Relaxed structures: CdZn4O5

In CdZn4O5, a fraction x of the Zn atoms was replaced by Mg. Every composition used one cell of 10 atoms with 4 of these sites, and the atoms and the lattice relaxed.

CdZn4O5 (I-4), relaxed in PBEsol (VASP):
{"group": "I-4", "cell": {"a": 7.345, "c": 4.673}, "sites": [["Cd", "2d", 0, 0.5, 0.75], ["O", "2a", 0, 0, 0], ["O", "8g", 0.1105, 0.7149, 0.4751], ["Zn", "8g", 0.0982, 0.1947, 0.2505]]}

CdZn4O5 (I-4), relaxed in N12 (VASP):
{"group": "I-4", "cell": {"a": 7.341, "c": 4.666}, "sites": [["Cd", "2d", 0, 0.5, 0.75], ["O", "2a", 0, 0, 0], ["O", "8g", 0.1099, 0.7146, 0.4755], ["Zn", "8g", 0.0987, 0.195, 0.2505]]}

CdMgZn3O5 (P1), relaxed in PBEsol (VASP):
10
Lattice="-3.6714 3.6703 2.3357 3.6715 -3.6712 2.3371 3.6755 3.6753 -2.3369" pbc="T T T"
Zn 2.243 2.951 -1.177
O 1.589 4.483 -0.112
O 2.861 1.581 0.118
Zn 1.431 0.72 1.179
Zn 4.4 2.242 1.173
Cd -0.002 3.68 1.16
O 2.097 -0.819 2.22
O 3.671 -3.666 2.335
O 0.804 2.099 2.452
Mg -0.718 1.429 3.498

CdMg2Zn2O5 (C2), relaxed in PBEsol (VASP):
{"group": "C2", "cell": {"a": 10.379, "b": 4.667, "c": 7.339, "beta": 134.79}, "sites": [["Cd", "2b", 0, 0.7532, 0.5], ["Mg", "4c", 0.0977, 0.2493, 0.2935], ["O", "2a", 0, 0.002, 0], ["O", "4c", 0.1096, 0.4751, 0.8238], ["O", "4c", 0.216, 0.0235, 0.6043], ["Zn", "4c", 0.1946, 0.7495, 0.0968]]}

CdMg2Zn2O5 (C2), relaxed in N12 (VASP):
{"group": "C2", "cell": {"a": 10.34, "b": 4.645, "c": 7.308, "beta": 134.9}, "sites": [["Cd", "2b", 0, 0.753, 0.5], ["Mg", "4c", 0.0982, 0.2499, 0.2937], ["O", "2a", 0, 0.0052, 0], ["O", "4c", 0.1082, 0.4733, 0.8232], ["O", "4c", 0.216, 0.0234, 0.6024], ["Zn", "4c", 0.1948, 0.7493, 0.0975]]}

CdMg3ZnO5 (P1), relaxed in PBEsol (VASP):
10
Lattice="-3.6579 3.6763 2.3389 3.6578 -3.6736 2.3345 3.6772 3.6929 -2.3347" pbc="T T T"
Mg 2.236 2.968 -1.162
O 1.582 4.5 -0.114
O 0.023 7.355 0.011
O 2.865 1.6 0.116
Mg 1.435 0.734 1.156
Mg 4.398 2.259 1.162
Cd 0.008 3.686 1.178
O 2.085 -0.795 2.221
O 0.822 2.098 2.448
Zn -0.717 1.432 3.513

CdMg4O5 (I-4), relaxed in PBEsol (VASP):
{"group": "I-4", "cell": {"a": 7.358, "c": 4.676}, "sites": [["Cd", "2d", 0, 0.5, 0.75], ["Mg", "8g", 0.0987, 0.1957, 0.2493], ["O", "2a", 0, 0, 0], ["O", "8g", 0.1098, 0.7157, 0.4756]]}

CdMg4O5 (I-4), relaxed in N12 (VASP):
{"group": "I-4", "cell": {"a": 7.288, "c": 4.636}, "sites": [["Cd", "2d", 0, 0.5, 0.75], ["Mg", "8g", 0.0984, 0.1952, 0.2498], ["O", "2a", 0, 0, 0], ["O", "8g", 0.1108, 0.7168, 0.4735]]}
